Computed properties of CdHg2Se3 (C222)

CdHg2Se3 was built from CdHg2Te3 (C222; itself made from HgTe by substitution) by replacing Te by Se.

Method
LDA: plane-wave DFT (VASP), gave the structure
mBJ: DFT with a model potential (VASP), at the LDA geometry
MACE-MPA-0: machine-learned potential, relaxed for itself

Computing times, on virtual CPUs of a shared server
Method | k-points | One run
LDA (VASP) | 5×5×4 | 4.8 min on 2 CPUs
mBJ (VASP) | 5×5×4 | 3.3 min on 6 CPUs
MACE-MPA-0 | n/a | under 1 s on 1 CPU
One run is the wall time to compute the 12-atom cell from scratch, at fixed geometry with those k-points, plus any analysis of its bands, orbitals and charges, which differs between methods.

Spin-orbit coupling is left out of the properties listed below, though the crystal holds Hg.

Structure
The crystal is orthorhombic (C222). Its primitive cell in fractional coordinates:
a, b, c = 9.589, 9.589, 6.065 Å; α, β, γ = 90°, 90°, 143.11°
Cd 0.3333 0.6667 0
Cd 0.6667 0.3333 0
Se 0.5 0 0.7538
Se 0.8327 0.6647 0.7512
Se 0.1673 0.3353 0.7512
Se 0 0.5 0.2462
Se 0.3353 0.1673 0.2488
Se 0.6647 0.8327 0.2488
Hg 0 0 0
Hg 0.5 0.5 0.5
Hg 0.8328 0.1672 0.5
Hg 0.1672 0.8328 0.5

Cd has 4 Se at 2.61 Å; Hg has 4 Se at 2.63 Å.

Properties
Property | LDA | mBJ | MACE-MPA-0
Band gap (eV) | 0.00 | 0.69 | n/a
Formation energy (eV/atom) | −0.303 | n/a | −0.354
Volume per atom (Å³) | 27.90 | n/a | 30.84
Bulk modulus (GPa) | n/a | n/a | 39

It has no band gap in LDA.

Stability
At 0 K, MACE-MPA-0 finds no imaginary vibration in a supercell of 24 atoms.